Computed properties of Pb8C7Ge (P3m1)

This crystal was derived from Si8C7Ge (P3m1; itself made from SiC by substitution) by replacing Si by Pb.

Method
The geometry is from rev-vdW-DF2 (VASP, 520 eV cutoff) under symmetry constraints.

Computing times, on virtual CPUs of a shared server
Method | k-points | One run
rev-vdW-DF2 (VASP) | 11×11×1 | 3.2 min on 16 CPUs
r2SCAN (VASP) | 11×11×1 | 48 min on 1 CPU
One run is the wall time to compute the 16-atom cell from scratch, at fixed geometry with those k-points, plus any analysis of its bands, orbitals and charges, which differs between methods.

An atom moved by 0.9 Å as the cell relaxed, so its bonds may not be those that it was built with. A machine-learned potential finds that this structure, once disturbed, distorts and gains at least 15 meV per atom. The density of states is a broadened average over interpolated bands, and can be 20% or more from the value at the Fermi level itself. The formation energy's elemental references include diamond-cubic C.

Structure
The crystal is trigonal (P3m1). Its primitive cell in fractional coordinates:
a, b, c = 3.813, 3.813, 25.926 Å; α, β, γ = 90°, 90°, 120°
C 0.6667 0.3333 0.1988
C 0.6667 0.3333 0.844
C 0 0 0.607
C 0.3333 0.6667 0.9619
C 0 0 0.0803
C 0.3333 0.6667 0.7253
C 0.6667 0.3333 0.4877
Pb 0.3333 0.6667 0.8727
Pb 0.3333 0.6667 0.6364
Pb 0 0 0.9906
Pb 0.6667 0.3333 0.7544
Pb 0.6667 0.3333 0.3995
Pb 0.3333 0.6667 0.2278
Pb 0 0 0.5181
Pb 0.6667 0.3333 0.1087
Ge 0.3333 0.6667 0.3388

Properties
Property | rev-vdW-DF2
Formation energy (eV/atom) | 1.348
Volume per atom (Å³) | 20.40
Density of states within 0.4 eV of E_F (states/eV per atom) | 0.18

It has no band gap in rev-vdW-DF2.

Stability
In rev-vdW-DF2 it is unstable against its elements.